Relaxed structures: Hf2Co2Zn

In Hf2Co2Zn, every Co atom was replaced by Rh or Ir. Each began in the structure of Hf2Co2Zn, and the atoms and the lattice relaxed within its symmetry.

Hf2Co2Zn (P4/mbm), unstable to distortion according to a learned potential, relaxed in PBEsol (VASP):
{"group": "P4/mbm", "cell": {"a": 6.804, "c": 3.242}, "sites": [["Co", "4h", 0.1299, 0.3701, 0.5], ["Hf", "4g", 0.1707, 0.6707, 0], ["Zn", "2b", 0, 0, 0.5]]}

Hf2Rh2Zn (P4/mbm), unstable to distortion according to a learned potential, relaxed in PBEsol (VASP):
{"group": "P4/mbm", "cell": {"a": 7.294, "c": 3.215}, "sites": [["Hf", "4g", 0.1661, 0.6661, 0], ["Rh", "4h", 0.1355, 0.3645, 0.5], ["Zn", "2b", 0, 0, 0.5]]}

Hf2Ir2Zn (P4/mbm), unstable to distortion according to a learned potential, relaxed in PBEsol (VASP):
{"group": "P4/mbm", "cell": {"a": 7.529, "c": 3.105}, "sites": [["Hf", "4g", 0.1604, 0.6604, 0], ["Ir", "4h", 0.1373, 0.3627, 0.5], ["Zn", "2b", 0, 0, 0.5]]}

Hf2Ir2Zn (P4/mbm), held on the lattice of Hf2Co2Zn, relaxed in r2SCAN (VASP):
{"group": "P4/mbm", "cell": {"a": 6.911, "c": 3.198}, "sites": [["Hf", "4g", 0.1654, 0.6654, 0], ["Ir", "4h", 0.139, 0.361, 0.5], ["Zn", "2b", 0, 0, 0.5]]}

Hf2Ir2Zn (P4/mbm), held on the lattice of Hf2Co2Zn, relaxed in PBEsol (VASP):
{"group": "P4/mbm", "cell": {"a": 6.803, "c": 3.243}, "sites": [["Hf", "4g", 0.1658, 0.6658, 0], ["Ir", "4h", 0.139, 0.361, 0.5], ["Zn", "2b", 0, 0, 0.5]]}
